Relaxed structures: BaPdGa

The outermost plane of Ba on both faces of a (110) film of BaPdGa was replaced by Ca, Sr or La. The film has 24 atoms in its cell. They relaxed, at the in-plane lattice that an earlier step gave it.

A (110) film of BaPdGa, about 10 Å thick (on the ordered crystal's own axes), relaxed in PBEsol:
24
Lattice="6.8168 0 0 0 9.6404 0 0 0 22.0799" pbc="T T F"
Ba 2.742 7.433 6.639
Ba 4.062 3.229 7.411
Ga 6.126 6.274 7.508
Pd 2.179 0.767 7.869
Pd 1.25 4.996 8.095
Ga 0.677 2.651 8.33
Ga 4.243 9.613 8.866
Pd 4.454 7.158 9.016
Pd 5.727 1.723 9.737
Ba 0.593 8.711 9.815
Ga 2.684 5.72 9.926
Ba 6.162 4.875 10.859
Ba 2.754 2.355 11.221
Ga 6.093 1.51 12.154
Pd 2.318 5.507 12.343
Ba 4.002 8.16 12.264
Pd 1.046 0.072 13.064
Ga 0.835 7.258 13.214
Ga 4.085 4.579 13.75
Pd 4.659 2.234 13.985
Pd 5.588 6.464 14.211
Ga 2.718 0.957 14.572
Ba 0.654 4.001 14.669
Ba 6.151 9.438 15.441

A (110) film of BaPdGa, about 10 Å thick (on the ordered crystal's own axes), relaxed in r2SCAN:
24
Lattice="6.8168 0 0 0 9.6404 0 0 0 22.0799" pbc="T T F"
Ba 2.737 7.455 6.475
Ba 4.101 3.228 7.293
Ga 6.128 6.29 7.404
Pd 2.177 0.783 7.746
Pd 1.237 5.003 8.052
Ga 0.675 2.651 8.325
Ga 4.22 9.632 8.811
Pd 4.431 7.162 8.906
Pd 5.74 1.696 9.76
Ba 0.594 8.712 9.763
Ga 2.701 5.711 9.882
Ba 6.159 4.867 10.843
Ba 2.75 2.363 11.237
Ga 6.11 1.52 12.198
Pd 2.331 5.534 12.32
Ba 4.003 8.158 12.317
Pd 1.023 0.068 13.174
Ga 0.812 7.239 13.269
Ga 4.084 4.58 13.755
Pd 4.645 2.228 14.028
Pd 5.585 6.448 14.334
Ga 2.72 0.941 14.676
Ba 0.692 4.002 14.787
Ba 6.146 9.416 15.605

A (110) film of BaPdGa, about 10 Å thick (on the ordered crystal's own axes), with Ca for the outermost Ba, relaxed in PBEsol:
24
Lattice="6.8168 0 0 0 9.6404 0 0 0 21.8041" pbc="T T F"
Ca 2.669 7.371 6.869
Ba 4.034 3.226 7.239
Ga 6.204 6.281 7.395
Pd 2.156 0.698 7.682
Pd 1.302 4.967 7.973
Ga 0.682 2.612 8.198
Ga 4.227 9.561 8.661
Pd 4.491 7.11 8.872
Pd 5.683 1.696 9.561
Ba 0.581 8.736 9.696
Ga 2.699 5.722 9.825
Ba 6.174 4.852 10.739
Ba 2.766 2.378 11.065
Ga 6.107 1.508 11.979
Ba 3.989 8.135 12.108
Pd 2.275 5.535 12.243
Pd 1.082 0.12 12.932
Ga 0.818 7.31 13.143
Ga 4.09 4.618 13.606
Pd 4.711 2.263 13.831
Pd 5.565 6.533 14.122
Ga 2.795 0.949 14.409
Ba 0.625 4.004 14.565
Ca 6.078 9.5 14.935

A (110) film of BaPdGa, about 10 Å thick (on the ordered crystal's own axes), with Ca for the outermost Ba, relaxed in r2SCAN:
24
Lattice="6.8168 0 0 0 9.6404 0 0 0 21.8041" pbc="T T F"
Ca 2.681 7.353 6.767
Ba 4.061 3.202 7.112
Ga 6.201 6.272 7.303
Pd 2.155 0.686 7.553
Pd 1.286 4.949 7.929
Ga 0.672 2.584 8.172
Ga 4.209 9.572 8.598
Pd 4.489 7.109 8.793
Pd 5.688 1.667 9.584
Ba 0.587 8.74 9.655
Ga 2.704 5.721 9.777
Ba 6.167 4.837 10.728
Ba 2.759 2.393 11.076
Ga 6.113 1.509 12.028
Ba 3.996 8.131 12.149
Pd 2.28 5.563 12.22
Pd 1.08 0.121 13.011
Ga 0.801 7.299 13.206
Ga 4.08 4.646 13.632
Pd 4.694 2.281 13.875
Pd 5.564 6.545 14.251
Ga 2.792 0.958 14.502
Ba 0.653 4.028 14.692
Ca 6.089 9.518 15.037

A (110) film of BaPdGa, about 10 Å thick (on the ordered crystal's own axes), with Sr for the outermost Ba, relaxed in PBEsol:
24
Lattice="6.8168 0 0 0 9.6404 0 0 0 21.8041" pbc="T T F"
Sr 2.714 7.416 6.651
Ba 4.045 3.24 7.254
Ga 6.152 6.286 7.38
Pd 2.177 0.761 7.719
Pd 1.271 4.999 7.96
Ga 0.672 2.65 8.191
Ga 4.239 9.591 8.699
Pd 4.477 7.141 8.892
Pd 5.707 1.718 9.582
Ba 0.594 8.725 9.681
Ga 2.688 5.727 9.804
Ba 6.165 4.867 10.738
Ba 2.757 2.363 11.066
Ga 6.096 1.503 12
Ba 4.002 8.146 12.123
Pd 2.299 5.513 12.222
Pd 1.068 0.089 12.912
Ga 0.83 7.28 13.105
Ga 4.081 4.58 13.613
Pd 4.679 2.232 13.845
Pd 5.586 6.469 14.085
Ga 2.744 0.944 14.424
Ba 0.637 3.99 14.55
Sr 6.123 9.455 15.153

A (110) film of BaPdGa, about 10 Å thick (on the ordered crystal's own axes), with Sr for the outermost Ba, relaxed in r2SCAN:
24
Lattice="6.8168 0 0 0 9.6404 0 0 0 21.8041" pbc="T T F"
Sr 2.72 7.398 6.529
Ba 4.077 3.212 7.127
Ga 6.153 6.281 7.282
Pd 2.176 0.75 7.581
Pd 1.253 4.976 7.916
Ga 0.666 2.617 8.177
Ga 4.218 9.602 8.636
Pd 4.47 7.139 8.802
Pd 5.711 1.685 9.61
Ba 0.598 8.73 9.635
Ga 2.697 5.721 9.752
Ba 6.161 4.853 10.718
Ba 2.752 2.377 11.086
Ga 6.105 1.509 12.052
Pd 2.302 5.546 12.195
Ba 4.007 8.141 12.169
Pd 1.062 0.091 13.002
Ga 0.809 7.268 13.168
Ga 4.075 4.613 13.627
Pd 4.662 2.255 13.888
Pd 5.584 6.481 14.223
Ga 2.745 0.949 14.522
Ba 0.669 4.019 14.677
Sr 6.128 9.472 15.275

A (110) film of BaPdGa, about 10 Å thick (on the ordered crystal's own axes), with La for the outermost Ba, relaxed in PBEsol:
24
Lattice="6.8168 0 0 0 9.6404 0 0 0 21.8041" pbc="T T F"
La 2.794 7.207 6.961
Ba 4.095 3.155 7.185
Ga 6.073 6.214 7.379
Pd 2.137 0.547 7.61
Pd 1.244 4.973 7.983
Ga 0.746 2.558 8.095
Ga 4.23 9.613 8.685
Pd 4.491 7.149 9.007
Pd 5.732 1.739 9.507
Ba 0.553 8.701 9.683
Ga 2.64 5.725 9.868
Ba 6.166 4.836 10.769
Ba 2.757 2.395 11.036
Ga 6.048 1.505 11.936
Ba 3.961 8.169 12.121
Pd 2.324 5.491 12.297
Pd 1.083 0.081 12.797
Ga 0.822 7.258 13.119
Ga 4.154 4.672 13.709
Pd 4.652 2.258 13.821
Pd 5.545 6.683 14.194
Ga 2.665 1.017 14.425
Ba 0.687 4.075 14.619
La 6.202 0.024 14.843

A (110) film of BaPdGa, about 10 Å thick (on the ordered crystal's own axes), with La for the outermost Ba, relaxed in r2SCAN:
24
Lattice="6.8168 0 0 0 9.6404 0 0 0 21.8041" pbc="T T F"
La 2.814 7.21 6.844
Ba 4.116 3.127 7.055
Ga 6.074 6.21 7.267
Pd 2.137 0.569 7.495
Pd 1.236 4.973 7.936
Ga 0.728 2.554 8.091
Ga 4.199 9.631 8.642
Pd 4.491 7.156 8.915
Pd 5.732 1.716 9.543
Ba 0.553 8.715 9.635
Ga 2.659 5.723 9.815
Ba 6.161 4.824 10.743
Ba 2.753 2.406 11.061
Ga 6.068 1.507 11.989
Ba 3.961 8.156 12.169
Pd 2.324 5.514 12.261
Pd 1.082 0.074 12.889
Ga 0.791 7.239 13.162
Ga 4.136 4.676 13.713
Pd 4.645 2.257 13.868
Pd 5.546 6.662 14.309
Ga 2.666 1.02 14.537
Ba 0.708 4.104 14.749
La 6.223 0.02 14.96
